Relaxed structures: HfZrO4

In HfZrO4, a fraction x of the Zr atoms was replaced by Ti. Every composition used one cell of 12 atoms with 2 of these sites, and the atoms and the lattice relaxed.

HfZrO4 (Pban), relaxed in PBE (VASP):
{"group": "Pban", "origin": 2, "cell": {"a": 5.1, "b": 5.254, "c": 5.099}, "sites": [["Hf", "2c", 0.25, 0.75, 0.5], ["O", "8m", 0.0036, 0.5557, 0.749], ["Zr", "2a", 0.25, 0.25, 0]]}

HfTiO4 (P4/nbm), unstable to distortion according to a learned potential, relaxed in PBE (VASP):
{"group": "P4/nbm", "origin": 2, "cell": {"a": 5.09, "c": 4.897}, "sites": [["Hf", "2b", 0.25, 0.25, 0.5], ["O", "8m", 0.0562, 0.5562, 0.2565], ["Ti", "2c", 0.25, 0.75, 0]]}
